Computed properties of Pb3ZrHf2O9 (P4/mmm)

This crystal was modelled from Ba3ZrTi2O9 (P4/mmm; itself made from BaTiO3 by substitution) by replacing Ti by Hf, then replacing Ba by Pb.

PBEsol: plane-wave DFT (our DFT code), gave the structure
HSE06: hybrid DFT (VASP), at the PBEsol geometry
SevenNet-0: machine-learned potential, relaxed for itself

Computing times, on virtual CPUs of a shared Intel Xeon (Granite Rapids) server
Method | k-points | One run
PBEsol (our DFT code) | 6×6×2 | 32 s on 1 CPU
r2SCAN (our DFT code) | 6×6×2 | 39 s on 1 CPU
HSE06 (VASP) | 3×3×1 | not given
SevenNet-0 | n/a | under 1 s on 1 CPU
One run is the wall time to compute the 15-atom cell from scratch, at fixed geometry with those k-points, plus any analysis of its bands, orbitals and charges, which differs between methods.

A machine-learned potential finds that this structure, once disturbed, distorts and gains at least 36 meV per atom. Spin-orbit coupling is left out of the properties listed below, though the crystal holds Pb.

The crystal is tetragonal (P4/mmm). Its primitive cell in POSCAR format:
Pb3ZrHf2O9
1.0
0 0 4.1261
-4.1261 0 0
0 -12.3805 0
O Hf Zr Pb
9 2 1 3
Direct
0.5 0 0.6663
0 0 0.5
0 0.5 0.6663
0.5 0 0.3337
0 0 0.1676
0 0.5 0.3337
0.5 0 0
0 0 0.8324
0 0.5 0
0 0 0.6662
0 0 0.3338
0 0 0
0.5 0.5 0.5
0.5 0.5 0.1674
0.5 0.5 0.8326

Hf has 6 O at 2.06 Å; Zr has 6 O at 2.06 to 2.07 Å.

Band gap (eV): PBEsol gives 2.37, HSE06 gives 3.50
Formation energy (eV/atom): PBEsol gives −2.515, SevenNet-0 gives −2.523
Volume per atom (Å³): PBEsol gives 14.05, SevenNet-0 gives 14.54
Highest TO phonon at Γ (cm⁻¹): PBEsol gives 752, SevenNet-0 gives 741

In PBEsol the gap is direct; the valence edge is mainly O p and Pb s; the conduction edge is mainly Pb p and O s.

At 0 K, PBEsol finds it unstable, with imaginary vibration at the zone centre (down to 125i cm⁻¹).